Relaxed structures: K2Mg2SbBi

In K2Mg2SbBi, every K atom was replaced by Rb or Cs. Each began in the structure of K2Mg2SbBi, and the atoms and the lattice relaxed within its symmetry.

Rb2Mg2SbBi (P4mm), held on the lattice of K2Mg2SbBi, relaxed in PBE (VASP):
{"group": "P4mm", "cell": {"a": 4.89, "c": 8.414}, "sites": [["Bi", "1a", 0, 0, 0.8012], ["Mg", "2c", 0, 0.5, 0.0033], ["Rb", "1a", 0, 0, 0.3512], ["Rb", "1b", 0.5, 0.5, 0.6448], ["Sb", "1b", 0.5, 0.5, 0.1962]]}
